Relaxed structures from a DFT study of F on C's site in C (Fd-3m)

They can include metastable forms, forms that only their symmetry keeps from distorting, and reference structures, such as a clean host or a free molecule. Many lattices were held, and may come from another functional.

A supercell with the defect (63 C and 1 F atoms, charge +1), relaxed in r2SCAN:
64
Lattice="0 0 7.1222 0 -7.1222 0 7.1222 0 0" pbc="T T T"
C 4.008 -6.677 0.445
C 2.229 -4.89 0.436
C 5.784 -4.893 0.448
C 0.446 -3.117 0.445
C 4.008 -3.117 0.446
C 5.781 -1.338 0.436
C 2.25 -1.359 0.458
F 0.617 -6.849 0.617
C 3.115 -5.794 1.33
C 1.331 -4.008 1.33
C 4.882 -3.991 1.339
C 3.133 -2.242 1.34
C 6.685 -2.224 1.33
C 4.899 -0.44 1.33
C 6.518 -5.627 1.482
C 1.465 -0.574 1.464
C 2.25 -6.69 2.249
C 5.781 -6.668 2.228
C 0.437 -4.89 2.228
C 4 -4.896 2.226
C 2.228 -3.125 2.228
C 5.787 -3.109 2.226
C 0.459 -1.359 2.249
C 4.016 -1.337 2.228
C 1.331 -5.794 3.114
C 4.882 -5.783 3.13
C 3.115 -4.008 3.114
C 6.674 -3.99 3.13
C 1.341 -2.242 3.132
C 4.899 -2.224 3.114
C 3.133 -0.449 3.132
C 6.685 -0.44 3.114
C 0.446 -6.677 4.007
C 4.008 -6.678 4.007
C 2.227 -4.896 3.999
C 5.786 -4.895 4.012
C 0.447 -3.117 4.007
C 4.007 -3.116 4.006
C 2.228 -1.337 4.016
C 5.787 -1.336 3.999
C 3.131 -5.783 4.881
C 6.681 -5.79 4.896
C 1.34 -3.991 4.881
C 4.898 -4.007 4.897
C 3.115 -2.224 4.898
C 6.674 -2.24 4.881
C 1.331 -0.44 4.898
C 4.882 -0.449 4.881
C 2.229 -6.668 5.781
C 5.784 -6.68 5.783
C 0.449 -4.893 5.783
C 4.013 -4.895 5.785
C 2.227 -3.109 5.786
C 5.786 -3.122 5.785
C 0.437 -1.338 5.781
C 4 -1.336 5.786
C 1.483 -5.627 6.517
C 6.518 -0.592 6.518
C 4.897 -5.79 6.68
C 3.131 -3.99 6.673
C 6.681 -4.006 6.68
C 1.331 -2.224 6.684
C 4.882 -2.24 6.673
C 3.115 -0.44 6.684

A supercell with the defect (215 C and 1 F atoms, charge +1), relaxed in r2SCAN:
216
Lattice="0 0 10.6834 0 -10.6834 0 10.6834 0 0" pbc="T T T"
C 4.01 -10.239 0.446
C 7.564 -10.237 0.444
C 5.786 -8.456 0.444
C 9.341 -8.451 0.447
C 2.229 -8.449 0.434
C 0.444 -6.674 0.444
C 4.014 -6.669 0.445
C 7.559 -6.669 0.444
C 2.227 -4.897 0.445
C 5.787 -4.897 0.445
C 9.347 -4.896 0.444
C 0.446 -3.12 0.446
C 4.016 -3.126 0.446
C 7.56 -3.123 0.445
C 5.787 -1.337 0.445
C 9.34 -1.339 0.434
C 2.253 -1.363 0.46
F 0.622 -10.415 0.639
C 3.117 -9.356 1.331
C 6.673 -9.346 1.336
C 1.33 -7.565 1.33
C 4.896 -7.567 1.335
C 8.435 -7.545 1.343
C 3.117 -5.787 1.335
C 6.673 -5.783 1.337
C 10.237 -5.783 1.336
C 1.337 -4.01 1.338
C 4.901 -4.011 1.337
C 8.457 -4.006 1.335
C 3.14 -2.25 1.343
C 6.677 -2.227 1.335
C 10.246 -2.227 1.331
C 4.9 -0.447 1.338
C 8.455 -0.439 1.33
C 10.076 -9.185 1.483
C 1.47 -0.579 1.473
C 5.787 -10.238 2.227
C 9.338 -10.228 2.231
C 4.004 -8.459 2.224
C 7.557 -8.453 2.23
C 0.435 -8.448 2.231
C 2.224 -6.679 2.224
C 5.785 -6.676 2.227
C 9.343 -6.667 2.23
C 0.445 -4.897 2.227
C 4.009 -4.9 2.227
C 7.566 -4.894 2.227
C 2.233 -3.129 2.233
C 5.79 -3.118 2.227
C 9.349 -3.114 2.224
C 4.02 -1.343 2.233
C 7.57 -1.334 2.224
C 2.255 -10.255 2.256
C 0.462 -1.365 2.256
C 1.331 -9.356 3.118
C 4.897 -9.349 3.117
C 8.436 -9.341 3.136
C 3.114 -7.569 3.114
C 6.671 -7.564 3.119
C 10.231 -7.545 3.136
C 1.335 -5.787 3.117
C 4.896 -5.788 3.117
C 8.454 -5.781 3.119
C 3.12 -4.013 3.12
C 6.678 -4.006 3.117
C 10.239 -4.007 3.117
C 1.343 -2.25 3.141
C 4.903 -2.23 3.12
C 8.459 -2.224 3.114
C 3.141 -0.453 3.141
C 6.677 -0.445 3.117
C 10.246 -0.441 3.118
C 0.446 -10.239 4.01
C 4.017 -10.24 4.017
C 7.559 -10.239 4.014
C 2.225 -8.459 4.004
C 5.785 -8.457 4.007
C 9.343 -8.453 4.015
C 0.445 -6.669 4.014
C 4.006 -6.678 4.005
C 7.566 -6.675 4.008
C 2.228 -4.9 4.008
C 5.787 -4.897 4.007
C 9.347 -4.894 4.007
C 0.447 -3.127 4.017
C 4.01 -3.119 4.009
C 7.569 -3.116 4.005
C 2.233 -1.343 4.02
C 5.79 -1.337 4.008
C 9.349 -1.334 4.004
C 3.117 -9.349 4.897
C 6.673 -9.347 4.9
C 10.237 -9.347 4.899
C 1.335 -7.566 4.896
C 4.896 -7.567 4.896
C 8.454 -7.564 4.901
C 3.117 -5.788 4.896
C 6.676 -5.786 4.897
C 10.237 -5.783 4.9
C 1.336 -4.011 4.902
C 4.898 -4.008 4.898
C 8.457 -4.005 4.896
C 3.12 -2.23 4.903
C 6.678 -2.227 4.896
C 10.239 -2.227 4.897
C 1.337 -0.447 4.901
C 4.902 -0.446 4.902
C 8.457 -0.445 4.896
C 2.227 -10.238 5.787
C 5.787 -10.238 5.787
C 9.347 -10.238 5.786
C 0.445 -8.456 5.786
C 4.008 -8.456 5.784
C 7.565 -8.456 5.788
C 2.227 -6.676 5.784
C 5.787 -6.677 5.786
C 9.346 -6.675 5.788
C 0.445 -4.897 5.787
C 4.007 -4.897 5.787
C 7.567 -4.896 5.786
C 2.228 -3.118 5.79
C 5.787 -3.117 5.787
C 9.347 -3.117 5.784
C 0.445 -1.337 5.787
C 4.009 -1.337 5.79
C 7.566 -1.337 5.784
C 1.336 -9.346 6.674
C 4.9 -9.347 6.673
C 8.456 -9.347 6.676
C 3.119 -7.564 6.671
C 6.677 -7.566 6.677
C 10.238 -7.566 6.676
C 1.336 -5.783 6.673
C 4.897 -5.786 6.676
C 8.456 -5.787 6.677
C 3.117 -4.006 6.678
C 6.676 -4.007 6.676
C 10.237 -4.01 6.673
C 1.335 -2.227 6.677
C 4.896 -2.226 6.678
C 8.454 -2.229 6.671
C 3.117 -0.445 6.677
C 6.673 -0.446 6.673
C 10.237 -0.446 6.674
C 0.444 -10.237 7.564
C 4.014 -10.238 7.559
C 7.559 -10.237 7.558
C 2.23 -8.453 7.557
C 5.788 -8.456 7.565
C 9.348 -8.458 7.568
C 0.444 -6.668 7.558
C 4.008 -6.675 7.565
C 7.567 -6.677 7.567
C 2.227 -4.894 7.566
C 5.787 -4.896 7.567
C 9.346 -4.898 7.565
C 0.445 -3.123 7.559
C 4.006 -3.115 7.568
C 7.565 -3.117 7.565
C 2.224 -1.334 7.569
C 5.784 -1.337 7.566
C 9.343 -1.34 7.557
C 3.136 -9.341 8.436
C 1.342 -7.544 8.434
C 10.231 -2.246 8.436
C 8.434 -0.452 8.434
C 10.241 -9.35 8.453
C 6.676 -9.347 8.456
C 4.901 -7.564 8.454
C 8.458 -7.568 8.458
C 3.119 -5.781 8.454
C 6.677 -5.787 8.456
C 10.238 -5.785 8.456
C 1.335 -4.006 8.457
C 4.896 -4.005 8.457
C 8.454 -4.011 8.454
C 3.114 -2.224 8.459
C 6.671 -2.229 8.454
C 1.329 -0.439 8.456
C 4.896 -0.444 8.457
C 2.23 -10.227 9.339
C 5.786 -10.238 9.346
C 9.34 -10.242 9.34
C 4.015 -8.453 9.343
C 7.568 -8.458 9.347
C 0.449 -8.45 9.34
C 2.23 -6.667 9.343
C 5.788 -6.675 9.346
C 9.348 -6.678 9.347
C 0.445 -4.896 9.346
C 4.007 -4.894 9.346
C 7.566 -4.898 9.346
C 2.224 -3.114 9.349
C 5.785 -3.117 9.346
C 9.344 -3.124 9.343
C 0.434 -1.339 9.339
C 4.004 -1.334 9.349
C 7.557 -1.339 9.343
C 1.483 -9.184 10.074
C 10.074 -0.593 10.074
C 8.453 -9.351 10.241
C 4.899 -9.347 10.237
C 6.676 -7.566 10.238
C 10.241 -7.563 10.241
C 3.136 -7.546 10.23
C 1.336 -5.783 10.237
C 4.9 -5.783 10.237
C 8.456 -5.785 10.238
C 3.117 -4.007 10.239
C 6.673 -4.01 10.237
C 10.237 -4.008 10.237
C 1.331 -2.227 10.246
C 4.897 -2.227 10.239
C 8.436 -2.245 10.23
C 3.117 -0.44 10.246
C 6.674 -0.446 10.237

A supercell with the defect (63 C and 1 F atoms, charge +1), relaxed in HSE06 with r2SCAN's correction to the forces for the k-mesh:
64
Lattice="0 0 7.0868 0 -7.0868 0 7.0868 0 0" pbc="T T T"
C 3.988 -6.644 0.442
C 2.218 -4.866 0.436
C 5.753 -4.867 0.441
C 0.443 -3.102 0.442
C 3.988 -3.102 0.443
C 5.752 -1.332 0.436
C 2.242 -1.356 0.455
F 0.629 -6.83 0.624
C 3.098 -5.764 1.326
C 1.323 -3.986 1.325
C 4.857 -3.971 1.333
C 3.116 -2.231 1.334
C 6.65 -2.212 1.326
C 4.872 -0.437 1.325
C 6.485 -5.599 1.471
C 1.453 -0.567 1.454
C 2.241 -6.657 2.24
C 5.752 -6.638 2.216
C 0.437 -4.866 2.216
C 3.98 -4.872 2.214
C 2.218 -3.11 2.216
C 5.758 -3.094 2.214
C 0.456 -1.355 2.24
C 3.996 -1.332 2.216
C 1.324 -5.764 3.099
C 4.856 -5.753 3.114
C 3.098 -3.987 3.1
C 6.639 -3.971 3.114
C 1.333 -2.23 3.118
C 4.873 -2.212 3.1
C 3.116 -0.447 3.118
C 6.65 -0.438 3.099
C 0.443 -6.644 3.986
C 3.988 -6.645 3.986
C 2.215 -4.872 3.979
C 5.757 -4.871 3.99
C 0.444 -3.102 3.986
C 3.987 -3.101 3.985
C 2.218 -1.332 3.994
C 5.758 -1.329 3.979
C 3.112 -5.753 4.858
C 6.645 -5.759 4.871
C 1.331 -3.971 4.858
C 4.871 -3.986 4.873
C 3.098 -2.212 4.875
C 6.639 -2.226 4.858
C 1.323 -0.437 4.874
C 4.856 -0.445 4.858
C 2.218 -6.638 5.75
C 5.752 -6.644 5.751
C 0.443 -4.867 5.751
C 3.991 -4.871 5.755
C 2.215 -3.094 5.756
C 5.757 -3.106 5.755
C 0.437 -1.332 5.75
C 3.98 -1.329 5.756
C 1.469 -5.599 6.487
C 6.485 -0.583 6.487
C 4.869 -5.759 6.647
C 3.112 -3.971 6.64
C 6.645 -3.984 6.647
C 4.856 -2.226 6.64
C 1.324 -2.212 6.652
C 3.098 -0.438 6.652

A supercell with the defect (63 C and 1 F atoms, charge +1), relaxed in PBEsol with r2SCAN's correction to the forces for the k-mesh:
64
Lattice="0 0 7.1099 0 -7.1099 0 7.1099 0 0" pbc="T T T"
C 4.002 -6.667 0.444
C 2.23 -4.881 0.437
C 5.773 -4.884 0.448
C 0.446 -3.113 0.444
C 4.001 -3.112 0.445
C 5.769 -1.341 0.437
C 2.242 -1.353 0.453
F 0.577 -6.799 0.573
C 3.109 -5.782 1.33
C 1.328 -4 1.33
C 4.873 -3.984 1.338
C 3.125 -2.236 1.339
C 6.67 -2.221 1.33
C 4.889 -0.44 1.33
C 6.512 -5.623 1.481
C 1.462 -0.574 1.464
C 2.242 -6.675 2.24
C 5.771 -6.66 2.227
C 0.439 -4.882 2.227
C 3.994 -4.888 2.222
C 2.225 -3.12 2.223
C 5.777 -3.106 2.222
C 0.454 -1.353 2.24
C 4.008 -1.336 2.223
C 1.328 -5.782 3.111
C 4.873 -5.772 3.126
C 3.109 -4 3.111
C 6.661 -3.984 3.126
C 1.337 -2.236 3.127
C 4.889 -2.22 3.111
C 3.125 -0.449 3.127
C 6.67 -0.439 3.111
C 0.446 -6.667 4
C 4.001 -6.667 4
C 2.224 -4.889 3.992
C 5.777 -4.888 4.005
C 0.446 -3.113 4
C 4.001 -3.112 3.999
C 2.225 -1.336 4.007
C 5.777 -1.335 3.992
C 3.125 -5.772 4.874
C 6.669 -5.78 4.89
C 1.338 -3.985 4.875
C 4.889 -4 4.89
C 3.109 -2.22 4.891
C 6.661 -2.236 4.874
C 1.329 -0.44 4.89
C 4.873 -0.449 4.875
C 2.229 -6.661 5.769
C 5.774 -6.669 5.773
C 0.447 -4.885 5.773
C 4.007 -4.888 5.775
C 2.224 -3.105 5.776
C 5.777 -3.118 5.775
C 0.44 -1.34 5.768
C 3.994 -1.335 5.776
C 1.482 -5.621 6.511
C 6.51 -0.593 6.511
C 4.888 -5.779 6.671
C 3.125 -3.983 6.663
C 6.668 -3.999 6.671
C 1.328 -2.221 6.673
C 4.872 -2.236 6.663
C 3.109 -0.44 6.673
